Computed properties of Ba2Ge2S3Se3 (C2/m)

This crystal was modelled from Pb2Ge2S3Se3 (C2/m; itself made from Bi2Se3 by substitution) by replacing Pb by Ba.

VASP relaxed the cell in rev-vdW-DF2, with PBE PAW potentials (S, Ge_d, Se, Ba_sv), a 500 eV cutoff, Gaussian smearing of 0.1 eV.

Computing times, on virtual CPUs of a shared server
Method | k-points | One run
rev-vdW-DF2 (VASP) | 8×4×8 | not given
SCAN (GPAW) | 8×4×8 | 13 min on 8 CPUs
HSEsol (VASP) | 4×2×4 | not given
One run is the wall time to compute the 10-atom cell from scratch, at fixed geometry with those k-points, plus any analysis of its bands, orbitals and charges, which differs between methods.

An atom moved by 1.0 Å as the cell relaxed, so its bonds may not be those that it was built with. The cell's proportions changed by 81% as it relaxed. A machine-learned potential finds that this structure, once disturbed, distorts and gains at least 98 meV per atom. The density of states is a broadened average over interpolated bands, and can be 20% or more from the value at the Fermi level itself. The formation energy's elemental references include the S8 molecule.

data_Ba2Ge2S3Se3
_symmetry_space_group_name_H-M 'C2/m'
_symmetry_Int_Tables_number 12
_cell_length_a 13.531
_cell_length_b 3.97
_cell_length_c 9.271
_cell_angle_alpha 90
_cell_angle_beta 97.82
_cell_angle_gamma 90
loop_
_atom_site_label
_atom_site_fract_x
_atom_site_fract_y
_atom_site_fract_z
S1 0 0 0
S2 0.3109 0 0.1413
Ge1 0.0876 0 0.7608
Se1 0.177 0 0.4994
Se2 0 0.5 0.5
Ba1 0.6375 0 0.1896

Property | rev-vdW-DF2
Formation energy (eV/atom) | −0.953
Volume per atom (Å³) | 24.67
Density of states at E_F (states/eV per atom) | 0.20

It has no band gap in rev-vdW-DF2, and the states at the Fermi level are mainly Se p and S p.